Hf4C2TeSe (R3m)

Hf4C2TeSe was built from Hf2CSe (R3m) by making a 1 + 1 superlattice of Se and Te (0001) planes (on the ordered crystal's own axes).

We optimised the atoms and lattice with plane-wave r2SCAN in our DFT code, keeping the symmetry. For comparison we relaxed it with the hybrid HSE06 (our DFT code), PBEsol (our DFT code) and the machine-learned potential MACE-MPA-0.

Computing times, on virtual CPUs of a shared AMD EPYC server
Method | k-points | One run
r2SCAN (our DFT code) | 11×11×11 | 4.1 min on 1 CPU
r2SCAN (VASP) | 11×11×11 | not given
PBEsol (our DFT code) | 11×11×11 | 65 s on 2 CPUs
r2SCAN+SOC (our DFT code) | 11×11×11 | 5 min on 8 CPUs
MVS (VASP) | 11×11×11 | not given
HSE06 (our DFT code) | 10×10×10 | 78 s on 16 CPUs
HSE03 (our DFT code) | 10×10×10 | 77 s on 16 CPUs
MACE-MPA-0 | n/a | under 1 s on 1 CPU
One run is the wall time to compute the 8-atom cell from scratch, at fixed geometry with those k-points, plus any analysis of its bands, orbitals and charges, which differs between methods.

The formation energy's elemental references include diamond-cubic C. HSE06 tends to make a metal's bands too wide and its moments too large, so a GGA is often nearer to measurement. The density of states is a broadened average over interpolated bands, and can be 20% or more from the value at the Fermi level itself.

Trigonal, R3m (No. 160, hexagonal axes), with a = 3.459 Å, c = 38.594 Å
C 3a (0, 0, 0.8022), 3a (0, 0, 0.2968)
Te 3a (0, 0, 0.3843)
Se 3a (0, 0, 0.8847)
Hf 3a (0, 0, 0.9960), 3a (0, 0, 0.5017), 3a (0, 0, 0.1071), 3a (0, 0, 0.6015)

Property | Method and value
Formation energy (eV/atom) | r2SCAN gives −1.128, HSE06 gives −1.120, PBEsol gives −1.066, MACE-MPA-0 gives −1.018
Volume per atom (Å³) | r2SCAN gives 16.66, HSE06 gives 16.58, PBEsol gives 16.22, MACE-MPA-0 gives 16.59
Bulk modulus (GPa) | MACE-MPA-0 gives 167
Density of states within 0.4 eV of E_F (states/eV per atom) | r2SCAN gives 0.17, HSE06 gives 0.13, PBEsol gives 0.17

It has no band gap in r2SCAN, and the states at the Fermi level are mainly Hf d. It has none in HSE06 or HSE03 either.

At 0 K, MACE-MPA-0 finds no imaginary vibration in a supercell of 32 atoms.